KHgPS4 (I-4)

This crystal was built from NaHgPS4 (I-4) by replacing Na by K.

How was it computed?
We optimised the atoms and lattice with plane-wave HSE06 in VASP, keeping the symmetry. For comparison we relaxed it with r2SCAN (VASP) and the machine-learned potential PET-MAD-S 1.6+D3(BJ).

Computing times, on virtual CPUs of a shared Intel Xeon server
Method | k-points | One run
HSE06 (VASP) | 3×3×3 | 4.4 min on 2 CPUs
r2SCAN (VASP) | 6×6×6 | 5.5 min on 1 CPU
r2SCAN+rVV10 (VASP) | 6×6×6 | 4.8 min on 2 CPUs
r2SCANh (VASP) | 3×3×3 | 1.7 min on 4 CPUs
PET-MAD-S 1.6+D3(BJ) | n/a | under 1 s on 1 CPU
One run is the wall time to compute the 7-atom cell from scratch, at fixed geometry with those k-points, plus any analysis of its bands, orbitals and charges, which differs between methods. Semilocal runs correct the energies, forces and stresses of HSE06 (VASP) for a coarse k-mesh, and a single run's time leaves them out.

A machine-learned potential finds that this structure, once disturbed, distorts and gains at least 33 meV per atom. Spin-orbit coupling is left out of the properties listed below, though the crystal holds Hg. The formation energy's elemental references include orthorhombic P and the S8 molecule. The HSE06 k-mesh is coarse, which can put its gap about 0.05 eV off.

Where are the atoms?
The crystal is tetragonal (I-4). Its primitive cell in extended XYZ format, in Å:
7
Lattice="-3.4214 3.4214 4.5425 3.4214 -3.4214 4.5425 3.4214 3.4214 -4.5425" pbc="T T T"
K 0 0 0
P 3.421 0 2.271
S 1.975 -1.05 3.261
S 2.371 1.446 1.281
S 1.446 4.472 -1.281
S 1.05 1.975 5.823
Hg 0 0 4.542

What is known of its stability?
At 0 K, PET-MAD-S 1.6+D3(BJ) finds it unstable, with imaginary vibration at the zone centre (down to 39i cm⁻¹).

What does the calculation predict?
Property | Method and value
Band gap (eV) | HSE06 gives 3.19, r2SCAN gives 2.47
Formation energy (eV/atom) | HSE06 gives −0.538, r2SCAN gives −0.573, PET-MAD-S 1.6+D3(BJ) gives −0.632
Volume per atom (Å³) | HSE06 gives 30.39, r2SCAN gives 30.05, PET-MAD-S 1.6+D3(BJ) gives 28.95
Harmonic-mean electron mass (m_e) | HSE06 gives 0.707, r2SCAN gives 0.767

In HSE06 the gap is indirect; the conduction edge is mainly S p, Hg s and S s.